Relaxed structures: HfTeS2

The amount of Bi in a sheet of HfTeS2 was varied, by putting it in place of one Te atom in cells of 32 and 16 atoms. In each cell the atoms and the in-plane lattice relaxed.

A sheet of HfTeS2, relaxed in PBE (GPAW):
8
Lattice="5.1114 0 0 0 3.762 0 0 0 19.6117" pbc="T T F"
Te 1.042 2.822 6.468
S 3.518 2.822 7.033
Hf 2.326 0.941 8.413
S 4.895 0.941 9.383
S 2.299 2.822 10.228
Hf 4.868 2.822 11.199
S 3.676 0.941 12.579
Te 1.041 0.941 13.144

Bi substituting for Te in a sheet of HfTeS2, 12.5% Bi, relaxed in PBE (GPAW):
32
Lattice="-5.1905 7.3095 0 -5.1905 -7.3095 0 0 0 19.6117" pbc="T T F"
Bi -4.269 -4.568 6.192
Te -4.273 -1.169 6.44
Te -9.464 -0.658 6.44
Te -4.275 2.741 6.498
S -6.909 -0.946 6.918
S -1.719 -0.881 6.918
S -6.889 -4.568 6.963
S -6.875 2.741 6.965
Hf -8.054 -2.751 8.42
Hf -2.863 0.924 8.42
Hf -2.809 -2.743 8.496
Hf -7.999 0.916 8.496
S -5.394 -6.372 9.375
S -5.394 -2.764 9.375
S -5.396 0.894 9.361
S -5.396 4.588 9.361
S -8.011 -0.936 10.263
S -2.821 -0.891 10.263
S -8.005 2.741 10.293
S -2.826 2.741 10.253
Hf -5.399 -4.568 11.243
Hf -5.395 -0.929 11.224
Hf -5.391 2.741 11.219
Hf -5.395 6.411 11.224
S -6.581 0.909 12.636
S -6.581 4.573 12.636
S -6.584 -2.742 12.662
S -1.394 0.915 12.662
Te -4.051 -2.737 13.149
Te -9.242 0.909 13.149
Te -4.06 0.914 13.137
Te -4.06 4.568 13.137

Bi substituting for Te in a sheet of HfTeS2, 25% Bi, relaxed in PBE (GPAW):
16
Lattice="5.1832 3.6446 0 -5.1832 3.6446 0 0 0 19.6117" pbc="T T F"
Bi 0.921 2.733 6.202
Te 0.909 6.378 6.456
S -1.706 2.733 6.96
S 3.495 2.733 6.968
Hf -2.838 4.557 8.46
Hf 2.345 4.555 8.46
S -0.203 0.926 9.368
S -0.203 4.541 9.368
S -2.818 2.733 10.279
S 2.376 2.733 10.28
Hf -0.199 2.733 11.231
Hf -0.197 6.378 11.216
S -1.385 4.56 12.655
S 3.798 4.551 12.655
Te 1.119 0.91 13.167
Te 1.119 4.557 13.167
